Crystal record: Ti3Nb3C2 (Pmm2)

Ti3Nb3C2 was built from Nb3C (Pmmn) by replacing 50% of the Nb by Ti in an ordered pattern.

Method
The geometry is from r2SCAN (VASP, 520 eV cutoff) under symmetry constraints. Single-point runs followed with the hybrid HSE06 (VASP). Values from PBEsol (GPAW) and the machine-learned potential PET-MAD-S 1.6 follow a separate relaxation.

Computing times, on virtual CPUs of a shared Intel Xeon server
Method | k-points | One run
r2SCAN (VASP) | 9×5×13 | not given
r2SCAN (GPAW) | 9×5×13 | 6.5 min on 8 CPUs
PBEsol (GPAW) | 9×5×13 | 2.7 min on 8 CPUs
SCAN (GPAW) | 9×5×13 | 9 min on 8 CPUs
MS0 (VASP) | 9×5×13 | not given
HSE06 (VASP) | 8×4×10 | not given
PET-MAD-S 1.6 | n/a | under 1 s on 1 CPU
One run is the wall time to compute the 8-atom cell from scratch, at fixed geometry with those k-points, plus any analysis of its bands, orbitals and charges, which differs between methods. HSE06 (VASP) takes its exact exchange from every second k-point along each axis.

The formation energy's elemental references include diamond-cubic C. HSE06 tends to make a metal's bands too wide and its moments too large, so a GGA is often nearer to measurement. The density of states is a broadened average over interpolated bands, and can be 20% or more from the value at the Fermi level itself.

Properties
Method | Formation energy (eV/atom) | Volume per atom (Å³) | Bulk modulus (GPa) | Density of states within 0.4 eV of E_F (states/eV per atom)
r2SCAN | −0.450 | 14.80 | n/a | 0.67
HSE06 | n/a | n/a | n/a | 0.46
PBEsol | −0.396 | 14.34 | n/a | 0.73
PET-MAD-S 1.6 | −0.437 | 14.73 | 154 | n/a

It has no band gap in r2SCAN, and the states at the Fermi level are mainly Ti d and Nb d. It has none in HSE06 either.

Stability
At 0 K, PET-MAD-S 1.6 finds no imaginary vibration in a supercell of 64 atoms. Its r2SCAN energy of mixing from Nb3C and Ti3C in the Pmmn structure is +10 meV/atom.

Structure
{"space_group": "Pmm2 (No. 25)", "abc_angstrom": [4.487, 8.702, 3.032], "angles": [90, 90, 90], "sites": [["C", "1b", 0, 0.5, 0.9258], ["C", "1c", 0.5, 0, 0.0785], ["Ti", "1a", 0, 0, 0.0346], ["Nb", "1d", 0.5, 0.5, 0.953], ["Ti", "2g", 0, 0.3349, 0.4275], ["Nb", "2h", 0.5, 0.1702, 0.5766]]}